Relaxed structures: MgHg2Zn3Te6

Hydrostatic pressure was applied to MgHg2Zn3Te6. The atoms and the lattice relaxed at each pressure.

MgHg2Zn3Te6 (Pmm2), relaxed in PBEsol+D3 (SIESTA):
{"group": "Pmm2", "cell": {"a": 4.425, "b": 4.432, "c": 18.797}, "sites": [["Hg", "1a", 0, 0, 0.0025], ["Hg", "1a", 0, 0, 0.3375], ["Mg", "1d", 0.5, 0.5, 0.8252], ["Te", "1b", 0, 0.5, 0.0926], ["Te", "1b", 0, 0.5, 0.4275], ["Te", "1b", 0, 0.5, 0.7376], ["Te", "1c", 0.5, 0, 0.2471], ["Te", "1c", 0.5, 0, 0.5823], ["Te", "1c", 0.5, 0, 0.9121], ["Zn", "1a", 0, 0, 0.6604], ["Zn", "1d", 0.5, 0.5, 0.17], ["Zn", "1d", 0.5, 0.5, 0.5051]]}

MgHg2Zn3Te6 (Pmm2), at 1 GPa, relaxed in HSE06 (our DFT code):
{"group": "Pmm2", "cell": {"a": 4.443, "b": 4.448, "c": 18.903}, "sites": [["Hg", "1a", 0, 0, 0.0023], ["Hg", "1a", 0, 0, 0.3373], ["Mg", "1d", 0.5, 0.5, 0.8257], ["Te", "1b", 0, 0.5, 0.0924], ["Te", "1b", 0, 0.5, 0.4275], ["Te", "1b", 0, 0.5, 0.7385], ["Te", "1c", 0.5, 0, 0.2467], ["Te", "1c", 0.5, 0, 0.5825], ["Te", "1c", 0.5, 0, 0.9117], ["Zn", "1a", 0, 0, 0.6606], ["Zn", "1d", 0.5, 0.5, 0.1697], ["Zn", "1d", 0.5, 0.5, 0.5048]]}

MgHg2Zn3Te6 (Pmm2), at 1 GPa, relaxed in PBEsol (our DFT code):
{"group": "Pmm2", "cell": {"a": 4.398, "b": 4.406, "c": 18.73}, "sites": [["Hg", "1a", 0, 0, 0.0033], ["Hg", "1a", 0, 0, 0.3377], ["Mg", "1d", 0.5, 0.5, 0.825], ["Te", "1b", 0, 0.5, 0.0938], ["Te", "1b", 0, 0.5, 0.4284], ["Te", "1b", 0, 0.5, 0.7364], ["Te", "1c", 0.5, 0, 0.2466], ["Te", "1c", 0.5, 0, 0.5819], ["Te", "1c", 0.5, 0, 0.9122], ["Zn", "1a", 0, 0, 0.6593], ["Zn", "1d", 0.5, 0.5, 0.1704], ["Zn", "1d", 0.5, 0.5, 0.5049]]}

MgHg2Zn3Te6 (Pmm2), at 1 GPa, relaxed in r2SCAN (our DFT code):
{"group": "Pmm2", "cell": {"a": 4.429, "b": 4.436, "c": 18.905}, "sites": [["Hg", "1a", 0, 0, 0.0027], ["Hg", "1a", 0, 0, 0.3378], ["Mg", "1d", 0.5, 0.5, 0.8249], ["Te", "1b", 0, 0.5, 0.0935], ["Te", "1b", 0, 0.5, 0.4287], ["Te", "1b", 0, 0.5, 0.7373], ["Te", "1c", 0.5, 0, 0.2464], ["Te", "1c", 0.5, 0, 0.5824], ["Te", "1c", 0.5, 0, 0.9111], ["Zn", "1a", 0, 0, 0.66], ["Zn", "1d", 0.5, 0.5, 0.1701], ["Zn", "1d", 0.5, 0.5, 0.5053]]}

MgHg2Zn3Te6 (Pmm2), at 1 GPa, relaxed in PBEsol+D3 (SIESTA):
{"group": "Pmm2", "cell": {"a": 4.399, "b": 4.406, "c": 18.663}, "sites": [["Hg", "1a", 0, 0, 0.0023], ["Hg", "1a", 0, 0, 0.3375], ["Mg", "1d", 0.5, 0.5, 0.8252], ["Te", "1b", 0, 0.5, 0.0926], ["Te", "1b", 0, 0.5, 0.4277], ["Te", "1b", 0, 0.5, 0.7378], ["Te", "1c", 0.5, 0, 0.2469], ["Te", "1c", 0.5, 0, 0.5825], ["Te", "1c", 0.5, 0, 0.9118], ["Zn", "1a", 0, 0, 0.6605], ["Zn", "1d", 0.5, 0.5, 0.1699], ["Zn", "1d", 0.5, 0.5, 0.5052]]}

MgHg2Zn3Te6 (Pmm2), at 2 GPa, relaxed in HSE06 (our DFT code):
{"group": "Pmm2", "cell": {"a": 4.413, "b": 4.419, "c": 18.777}, "sites": [["Hg", "1a", 0, 0, 0.0023], ["Hg", "1a", 0, 0, 0.3374], ["Mg", "1d", 0.5, 0.5, 0.8256], ["Te", "1b", 0, 0.5, 0.0925], ["Te", "1b", 0, 0.5, 0.4277], ["Te", "1b", 0, 0.5, 0.7385], ["Te", "1c", 0.5, 0, 0.2467], ["Te", "1c", 0.5, 0, 0.5826], ["Te", "1c", 0.5, 0, 0.9115], ["Zn", "1a", 0, 0, 0.6607], ["Zn", "1d", 0.5, 0.5, 0.1697], ["Zn", "1d", 0.5, 0.5, 0.5049]]}

MgHg2Zn3Te6 (Pmm2), at 2 GPa, relaxed in PBEsol (our DFT code):
{"group": "Pmm2", "cell": {"a": 4.369, "b": 4.378, "c": 18.607}, "sites": [["Hg", "1a", 0, 0, 0.0032], ["Hg", "1a", 0, 0, 0.3378], ["Mg", "1d", 0.5, 0.5, 0.825], ["Te", "1b", 0, 0.5, 0.0938], ["Te", "1b", 0, 0.5, 0.4286], ["Te", "1b", 0, 0.5, 0.7365], ["Te", "1c", 0.5, 0, 0.2465], ["Te", "1c", 0.5, 0, 0.582], ["Te", "1c", 0.5, 0, 0.9119], ["Zn", "1a", 0, 0, 0.6594], ["Zn", "1d", 0.5, 0.5, 0.1704], ["Zn", "1d", 0.5, 0.5, 0.505]]}

MgHg2Zn3Te6 (Pmm2), at 2 GPa, relaxed in r2SCAN (our DFT code):
{"group": "Pmm2", "cell": {"a": 4.399, "b": 4.407, "c": 18.784}, "sites": [["Hg", "1a", 0, 0, 0.0026], ["Hg", "1a", 0, 0, 0.3378], ["Mg", "1d", 0.5, 0.5, 0.8249], ["Te", "1b", 0, 0.5, 0.0935], ["Te", "1b", 0, 0.5, 0.4289], ["Te", "1b", 0, 0.5, 0.7373], ["Te", "1c", 0.5, 0, 0.2463], ["Te", "1c", 0.5, 0, 0.5825], ["Te", "1c", 0.5, 0, 0.9109], ["Zn", "1a", 0, 0, 0.66], ["Zn", "1d", 0.5, 0.5, 0.1701], ["Zn", "1d", 0.5, 0.5, 0.5054]]}

MgHg2Zn3Te6 (Pmm2), at 2 GPa, relaxed in PBEsol+D3 (SIESTA):
{"group": "Pmm2", "cell": {"a": 4.373, "b": 4.385, "c": 18.522}, "sites": [["Hg", "1a", 0, 0, 0.0023], ["Hg", "1a", 0, 0, 0.3376], ["Mg", "1d", 0.5, 0.5, 0.8251], ["Te", "1b", 0, 0.5, 0.0927], ["Te", "1b", 0, 0.5, 0.4279], ["Te", "1b", 0, 0.5, 0.7377], ["Te", "1c", 0.5, 0, 0.2468], ["Te", "1c", 0.5, 0, 0.5824], ["Te", "1c", 0.5, 0, 0.9116], ["Zn", "1a", 0, 0, 0.6605], ["Zn", "1d", 0.5, 0.5, 0.17], ["Zn", "1d", 0.5, 0.5, 0.5053]]}

MgHg2Zn3Te6 (Pmm2), at 3 GPa, relaxed in HSE06 (our DFT code):
{"group": "Pmm2", "cell": {"a": 4.385, "b": 4.393, "c": 18.662}, "sites": [["Hg", "1a", 0, 0, 0.0022], ["Hg", "1a", 0, 0, 0.3375], ["Mg", "1d", 0.5, 0.5, 0.8255], ["Te", "1b", 0, 0.5, 0.0925], ["Te", "1b", 0, 0.5, 0.4279], ["Te", "1b", 0, 0.5, 0.7385], ["Te", "1c", 0.5, 0, 0.2466], ["Te", "1c", 0.5, 0, 0.5827], ["Te", "1c", 0.5, 0, 0.9112], ["Zn", "1a", 0, 0, 0.6607], ["Zn", "1d", 0.5, 0.5, 0.1697], ["Zn", "1d", 0.5, 0.5, 0.505]]}

MgHg2Zn3Te6 (Pmm2), at 3 GPa, relaxed in PBEsol (our DFT code):
{"group": "Pmm2", "cell": {"a": 4.343, "b": 4.353, "c": 18.496}, "sites": [["Hg", "1a", 0, 0, 0.0031], ["Hg", "1a", 0, 0, 0.3379], ["Mg", "1d", 0.5, 0.5, 0.8249], ["Te", "1b", 0, 0.5, 0.0938], ["Te", "1b", 0, 0.5, 0.4287], ["Te", "1b", 0, 0.5, 0.7365], ["Te", "1c", 0.5, 0, 0.2464], ["Te", "1c", 0.5, 0, 0.5821], ["Te", "1c", 0.5, 0, 0.9116], ["Zn", "1a", 0, 0, 0.6595], ["Zn", "1d", 0.5, 0.5, 0.1703], ["Zn", "1d", 0.5, 0.5, 0.5052]]}

MgHg2Zn3Te6 (Pmm2), at 3 GPa, relaxed in r2SCAN (our DFT code):
{"group": "Pmm2", "cell": {"a": 4.372, "b": 4.381, "c": 18.673}, "sites": [["Hg", "1a", 0, 0, 0.0025], ["Hg", "1a", 0, 0, 0.3379], ["Mg", "1d", 0.5, 0.5, 0.8248], ["Te", "1b", 0, 0.5, 0.0935], ["Te", "1b", 0, 0.5, 0.429], ["Te", "1b", 0, 0.5, 0.7373], ["Te", "1c", 0.5, 0, 0.2462], ["Te", "1c", 0.5, 0, 0.5825], ["Te", "1c", 0.5, 0, 0.9107], ["Zn", "1a", 0, 0, 0.6601], ["Zn", "1d", 0.5, 0.5, 0.17], ["Zn", "1d", 0.5, 0.5, 0.5055]]}

MgHg2Zn3Te6 (Pmm2), at 3 GPa, relaxed in PBEsol+D3 (SIESTA):
{"group": "Pmm2", "cell": {"a": 4.348, "b": 4.359, "c": 18.439}, "sites": [["Hg", "1a", 0, 0, 0.002], ["Hg", "1a", 0, 0, 0.3377], ["Mg", "1d", 0.5, 0.5, 0.8249], ["Te", "1b", 0, 0.5, 0.0926], ["Te", "1b", 0, 0.5, 0.4282], ["Te", "1b", 0, 0.5, 0.7379], ["Te", "1c", 0.5, 0, 0.2467], ["Te", "1c", 0.5, 0, 0.5827], ["Te", "1c", 0.5, 0, 0.9111], ["Zn", "1a", 0, 0, 0.6607], ["Zn", "1d", 0.5, 0.5, 0.1698], ["Zn", "1d", 0.5, 0.5, 0.5057]]}

MgHg2Zn3Te6 (Pmm2), at 4 GPa, relaxed in HSE06 (our DFT code):
{"group": "Pmm2", "cell": {"a": 4.36, "b": 4.368, "c": 18.554}, "sites": [["Hg", "1a", 0, 0, 0.0021], ["Hg", "1a", 0, 0, 0.3375], ["Mg", "1d", 0.5, 0.5, 0.8255], ["Te", "1b", 0, 0.5, 0.0925], ["Te", "1b", 0, 0.5, 0.428], ["Te", "1b", 0, 0.5, 0.7385], ["Te", "1c", 0.5, 0, 0.2465], ["Te", "1c", 0.5, 0, 0.5827], ["Te", "1c", 0.5, 0, 0.911], ["Zn", "1a", 0, 0, 0.6608], ["Zn", "1d", 0.5, 0.5, 0.1697], ["Zn", "1d", 0.5, 0.5, 0.5052]]}

MgHg2Zn3Te6 (Pmm2), at 4 GPa, relaxed in PBEsol (our DFT code):
{"group": "Pmm2", "cell": {"a": 4.319, "b": 4.33, "c": 18.392}, "sites": [["Hg", "1a", 0, 0, 0.003], ["Hg", "1a", 0, 0, 0.3379], ["Mg", "1d", 0.5, 0.5, 0.8248], ["Te", "1b", 0, 0.5, 0.0938], ["Te", "1b", 0, 0.5, 0.4289], ["Te", "1b", 0, 0.5, 0.7366], ["Te", "1c", 0.5, 0, 0.2463], ["Te", "1c", 0.5, 0, 0.5821], ["Te", "1c", 0.5, 0, 0.9113], ["Zn", "1a", 0, 0, 0.6596], ["Zn", "1d", 0.5, 0.5, 0.1703], ["Zn", "1d", 0.5, 0.5, 0.5053]]}

MgHg2Zn3Te6 (Pmm2), at 4 GPa, relaxed in r2SCAN (our DFT code):
{"group": "Pmm2", "cell": {"a": 4.347, "b": 4.357, "c": 18.57}, "sites": [["Hg", "1a", 0, 0, 0.0024], ["Hg", "1a", 0, 0, 0.3379], ["Mg", "1d", 0.5, 0.5, 0.8247], ["Te", "1b", 0, 0.5, 0.0935], ["Te", "1b", 0, 0.5, 0.4291], ["Te", "1b", 0, 0.5, 0.7374], ["Te", "1c", 0.5, 0, 0.2461], ["Te", "1c", 0.5, 0, 0.5826], ["Te", "1c", 0.5, 0, 0.9105], ["Zn", "1a", 0, 0, 0.6602], ["Zn", "1d", 0.5, 0.5, 0.17], ["Zn", "1d", 0.5, 0.5, 0.5056]]}

MgHg2Zn3Te6 (Pmm2), at 4 GPa, relaxed in PBEsol+D3 (SIESTA):
{"group": "Pmm2", "cell": {"a": 4.328, "b": 4.34, "c": 18.328}, "sites": [["Hg", "1a", 0, 0, 0.0019], ["Hg", "1a", 0, 0, 0.3378], ["Mg", "1d", 0.5, 0.5, 0.8249], ["Te", "1b", 0, 0.5, 0.0927], ["Te", "1b", 0, 0.5, 0.4285], ["Te", "1b", 0, 0.5, 0.7379], ["Te", "1c", 0.5, 0, 0.2465], ["Te", "1c", 0.5, 0, 0.5828], ["Te", "1c", 0.5, 0, 0.9107], ["Zn", "1a", 0, 0, 0.6607], ["Zn", "1d", 0.5, 0.5, 0.1698], ["Zn", "1d", 0.5, 0.5, 0.5058]]}
